Relaxed structures: Mg2HgZnS4

Shear strain was applied to Mg2HgZnS4 between [100] and [001]. The strain is the decrease of the right angle between them, in hundredths of a radian. Indices refer to the conventional cell of the ordered crystal (I-42m). On the tetragonal axes of the simpler crystal in which Zn and Hg aren't told apart, [001] is of the type <001> and [100] is of the type <110>. Only the atoms relaxed in the strained cells.

Mg2HgZnS4 (I-42m), relaxed in HSE06 (VASP):
{"group": "I-42m", "cell": {"a": 5.691, "c": 11.196}, "sites": [["Hg", "2a", 0, 0, 0], ["Mg", "4d", 0, 0.5, 0.25], ["S", "8i", 0.2341, 0.2341, 0.6264], ["Zn", "2b", 0, 0, 0.5]]}

Mg2HgZnS4 (I-42m), +0.75% shear strain between [100] and [001], relaxed in HSE06 (VASP):
{"group": "C2", "cell": {"a": 12.522, "b": 5.691, "c": 5.692, "beta": 116.6}, "sites": [["Hg", "2a", 0, 0.999, 0], ["Mg", "4c", 0.25, 0.9993, 0.7502], ["S", "4c", 0.1263, 0.2666, 0.8603], ["S", "4c", 0.1264, 0.7349, 0.3921], ["Zn", "2b", 0, 0.4995, 0.5]]}

Mg2HgZnS4 (I-42m), +0.75% shear strain between [100] and [001], relaxed in PBEsol (VASP):
{"group": "C2", "cell": {"a": 12.432, "b": 5.665, "c": 5.665, "beta": 116.68}, "sites": [["Hg", "2a", 0, 0.9991, 0], ["Mg", "4c", 0.25, 0.9991, 0.7503], ["S", "4c", 0.1251, 0.2679, 0.8577], ["S", "4c", 0.1252, 0.7336, 0.3921], ["Zn", "2b", 0, 0.4996, 0.5]]}

Mg2HgZnS4 (I-42m), +0.75% shear strain between [100] and [001], relaxed in r2SCAN (VASP):
{"group": "C2", "cell": {"a": 12.477, "b": 5.688, "c": 5.688, "beta": 116.69}, "sites": [["Hg", "2a", 0, 0.9989, 0], ["Mg", "4c", 0.25, 0.9993, 0.7503], ["S", "4c", 0.1263, 0.2685, 0.8585], ["S", "4c", 0.1264, 0.733, 0.3941], ["Zn", "2b", 0, 0.4996, 0.5]]}

Mg2HgZnS4 (I-42m), +1.5% shear strain between [100] and [001], relaxed in HSE06 (VASP):
{"group": "C2", "cell": {"a": 12.484, "b": 5.691, "c": 5.692, "beta": 116.26}, "sites": [["Hg", "2a", 0, 0.9979, 0], ["Mg", "4c", 0.25, 0.9986, 0.7505], ["S", "4c", 0.1263, 0.2673, 0.8602], ["S", "4c", 0.1264, 0.7356, 0.392], ["Zn", "2b", 0, 0.4991, 0.5]]}

Mg2HgZnS4 (I-42m), +1.5% shear strain between [100] and [001], relaxed in PBEsol (VASP):
{"group": "C2", "cell": {"a": 12.394, "b": 5.665, "c": 5.665, "beta": 116.33}, "sites": [["Hg", "2a", 0, 0.9982, 0], ["Mg", "4c", 0.25, 0.9983, 0.7505], ["S", "4c", 0.1251, 0.2687, 0.8575], ["S", "4c", 0.1252, 0.7344, 0.3919], ["Zn", "2b", 0, 0.4992, 0.5]]}

Mg2HgZnS4 (I-42m), +1.5% shear strain between [100] and [001], relaxed in r2SCAN (VASP):
{"group": "C2", "cell": {"a": 12.44, "b": 5.688, "c": 5.688, "beta": 116.35}, "sites": [["Hg", "2a", 0, 0.9977, 0], ["Mg", "4c", 0.25, 0.9986, 0.7506], ["S", "4c", 0.1263, 0.2692, 0.8583], ["S", "4c", 0.1265, 0.7338, 0.394], ["Zn", "2b", 0, 0.4992, 0.5]]}

Mg2HgZnS4 (I-42m), +2.25% shear strain between [100] and [001], relaxed in HSE06 (VASP):
{"group": "C2", "cell": {"a": 12.446, "b": 5.691, "c": 5.692, "beta": 115.92}, "sites": [["Hg", "2a", 0, 0.9969, 0], ["Mg", "4c", 0.25, 0.9979, 0.7507], ["S", "4c", 0.1262, 0.2681, 0.86], ["S", "4c", 0.1264, 0.7363, 0.3919], ["Zn", "2b", 0, 0.4986, 0.5]]}

Mg2HgZnS4 (I-42m), +2.25% shear strain between [100] and [001], relaxed in PBEsol (VASP):
{"group": "C2", "cell": {"a": 12.357, "b": 5.665, "c": 5.665, "beta": 115.99}, "sites": [["Hg", "2a", 0, 0.9974, 0], ["Mg", "4c", 0.25, 0.9973, 0.7508], ["S", "4c", 0.1251, 0.2695, 0.8572], ["S", "4c", 0.1253, 0.7351, 0.3916], ["Zn", "2b", 0, 0.4988, 0.5]]}

Mg2HgZnS4 (I-42m), +2.25% shear strain between [100] and [001], relaxed in r2SCAN (VASP):
{"group": "C2", "cell": {"a": 12.402, "b": 5.688, "c": 5.689, "beta": 116.01}, "sites": [["Hg", "2a", 0, 0.9966, 0], ["Mg", "4c", 0.25, 0.9978, 0.7509], ["S", "4c", 0.1262, 0.27, 0.8582], ["S", "4c", 0.1266, 0.7345, 0.3939], ["Zn", "2b", 0, 0.4988, 0.5]]}
